Trigonal Hf6Co8Pd7Ga8 from first principles

The starting structure is that of Hf6Pd7Ga16 (Fm-3m), with the Ga on one of its sites replaced by Co.

Method
VASP relaxed the atoms and the lattice in PBE, with PBE PAW potentials (Co, Ga_d, Pd, Hf_pv), a 520 eV cutoff, Gaussian smearing of 0.1 eV and 4×4×4 k-points along the computed cell's own vectors. The spins are collinear and spin–orbit coupling is left out, so no moment has an orbital part. An atom's moment is the part within a sphere round it, so the atoms' moments needn't add up to the cell's. In a test, such moments on V to Ni lay typically 0.2 to 0.4 μB from measured ordered moments. In a test, a search of spin orders like the one below ended with antiparallel spins for three in four known antiferromagnets, and with parallel ones for seven in eight ferromagnets.

Computing times, on virtual CPUs of a shared server
Method | k-points | Work | Runs | Total CPU time
PBE (VASP) | 4×4×4 | 1 cell of 29 atoms, relaxed | 10 | 29 h
A total includes any relaxation, mostly from another method's geometry, and further runs for band edges, spin states, other properties or references, whose cells and meshes can differ.

The relaxed crystal lies within 0.1 Å of the higher symmetry Fm-3m. In a test of crystals so near a higher symmetry, about one in twenty had stopped over 1 meV per atom short of its minimum. The PBE formation energy is against the pure elements, each relaxed by the same method, and has no fitted corrections. In a test on known compounds, such values lay typically 0.05 eV per atom from measured enthalpies, and over 0.18 in one case of ten. It doesn't show whether the crystal is stable against other compounds.

Structure
The crystal is trigonal, R3m (No. 160, hexagonal axes), with a = 8.639 Å, c = 21.163 Å. These and the sites are of the conventional cell, and the computed one has 29 atoms.

Element | Site | Position | Spin moment in PBE (μB)
Co | 9b | 0.3477, 0.1738, 0.2936 | 0.88
Co | 3a | 0, 0, 0.1185 | 0.89
Co | 9b | 0.3171, 0.1586, 0.0398 | 0.88
Co | 3a | 0, 0, 0.8799 | 0.88
Ga | 9b | 0.1170, 0.2339, 0.2210 | 0.00
Ga | 3a | 0, 0, 0.3376 | 0.00
Ga | 9b | 0.5500, 0.1000, 0.1127 | 0.00
Ga | 3a | 0, 0, 0.6621 | 0.00
Pd | 3a | 0, 0, 0.9992 | 0.07
Pd | 9b | 0.3324, 0.1662, 0.1666 | 0.03
Pd | 9b | 0.5002, 0.0004, 0.0003 | 0.03
Hf | 9b | 0.1728, 0.3456, 0.0864 | −0.13
Hf | 9b | 0.0114, 0.5057, 0.2471 | −0.13

Results
Property | Method and value
Net spin moment of the 29-atom cell | PBE gives 6.24 μB
Formation energy | PBE gives −0.361 eV/atom
Volume | PBE gives 15.72 Å³ per atom

In PBE the state given has parallel spins, and no gap or one of under 0.1 eV. Its spins started with sizes of 2.5 μB on Co. The crystal was first relaxed from a start with parallel spins, and two other patterns of signs were then tried at that geometry. The lower lay 4 meV per atom of Co below the first state, so it was relaxed in its turn and is the one given. The first had no atom with a moment of 0.1 μB or more, with a net moment of 0.03 μB for this cell. So small a difference leaves the true order open. The relaxation kept the symmetry of the atoms and their starting spins. Any distortions of under 0.02 Å were then averaged out. The crystal started in the space group Fm-3m and ended in R3m. That change may belong to this one state at 0 K, and need not be seen in a sample.